Computed properties of Nb3V3N4 (P4mm)

Nb3V3N4 was built from Nb3Mo3N4 (P4mm; itself made from Ta3Mo3N4 by substitution) by replacing Mo by V.

How was it computed?
We optimised the atoms and lattice with plane-wave PBEsol in VASP, keeping the symmetry. For comparison we relaxed it with the machine-learned potential PET-OMat-S.

Computing times, on virtual CPUs of a shared server
Method | k-points | One run
PBEsol (VASP) | 10×10×2 | 2.2 min on 2 CPUs
PET-OMat-S | n/a | under 1 s on 1 CPU
One run is the wall time to compute the 10-atom cell from scratch, at fixed geometry with those k-points, plus any analysis of its bands, orbitals and charges, which differs between methods.

The density of states is a broadened average over interpolated bands, and can be 20% or more from the value at the Fermi level itself.

What does the calculation predict?
Formation energy (eV/atom): PBEsol gives −1.101, PET-OMat-S gives −0.868
Volume per atom (Å³): PBEsol gives 10.76, PET-OMat-S gives 11.27
Bulk modulus (GPa): PET-OMat-S gives 268
Density of states at E_F (states/eV per atom): PBEsol gives 0.45

It has no band gap in PBEsol, and the states at the Fermi level are mainly V d and Nb d.

What is known of its stability?
At 0 K, PET-OMat-S finds it unstable, with imaginary vibration in a supercell of 40 atoms (down to 79i cm⁻¹).

Where are the atoms?
The crystal is tetragonal (P4mm). Its primitive cell in fractional coordinates:
a, b, c = 3.01, 3.01, 11.878 Å; α, β, γ = 90°, 90°, 90°
N 0.5 0.5 0.3259
N 0 0 0.8334
N 0 0 0.1678
N 0.5 0.5 0.6697
Nb 0 0 0.6439
Nb 0 0 0.3497
Nb 0.5 0.5 0.858
V 0 0 0.0064
V 0.5 0.5 0.4978
V 0.5 0.5 0.1475